Relaxed structures: NiCuAl

Films of NiCuAl with (100) faces were cut to different thicknesses. Each has the bulk's composition, and bare surfaces. Indices refer to the conventional cell of the ordered crystal (Imm2). The in-plane lattice was held at the bulk's, and all atoms relaxed.

The (100) surface of NiCuAl (Imm2), 6.9 Å film, relaxed in PBE (VASP):
15
Lattice="3.2713 0 0 0 8.1024 0 0 0 18.5205" pbc="T T F"
Cu 1.636 4.073 6.539
Al 1.636 6.801 6.495
Ni 1.636 1.298 6.644
Al 0 2.653 7.816
Ni 0 5.452 7.786
Cu 0 8.084 7.913
Ni 1.636 1.419 9.26
Cu 1.636 4.075 9.26
Al 1.636 6.656 9.26
Cu 0 8.084 10.607
Al 0 2.653 10.704
Ni 0 5.452 10.734
Ni 1.636 1.298 11.876
Cu 1.636 4.073 11.981
Al 1.636 6.801 12.025
